Crystal record: NaAgB2C2 (P-3m1)

This crystal was derived from LiAgB2C2 (P-3m1; itself made from LiBC by substitution) by replacing Li by Na.

PBEsol: plane-wave DFT (GPAW), gave the structure
PET-OMat-S: machine-learned potential, relaxed for itself

Computing times, on virtual CPUs of a shared server
Method | k-points | One run
PBEsol (GPAW) | 15×15×5 | 71 s on 2 CPUs
PET-OMat-S | n/a | under 1 s on 1 CPU
One run is the wall time to compute the 6-atom cell from scratch, at fixed geometry with those k-points, plus any analysis of its bands, orbitals and charges, which differs between methods.

A machine-learned potential finds that this structure, once disturbed, distorts and gains at least 75 meV per atom. The density of states is a broadened average over interpolated bands, and can be 20% or more from the value at the Fermi level itself. The formation energy's elemental references include diamond-cubic C.

data_NaAgB2C2
_symmetry_space_group_name_H-M 'P-3m1'
_symmetry_Int_Tables_number 164
_cell_length_a 2.801
_cell_length_b 2.801
_cell_length_c 8.479
_cell_angle_alpha 90
_cell_angle_beta 90
_cell_angle_gamma 120
loop_
_atom_site_label
_atom_site_fract_x
_atom_site_fract_y
_atom_site_fract_z
Na1 0 0 0.5
B1 0.3333 0.6667 0.2514
C1 0.6667 0.3333 0.258
Ag1 0 0 0

Method | Formation energy (eV/atom) | Volume per atom (Å³) | Density of states at E_F (states/eV per atom)
PBEsol | 0.196 | 9.60 | 0.11
PET-OMat-S | 0.160 | 9.87 | n/a

It has no band gap in PBEsol, and the states at the Fermi level are mainly C p and Ag d.

At 0 K, PET-OMat-S finds it unstable against strain. In PBEsol it is unstable against its elements.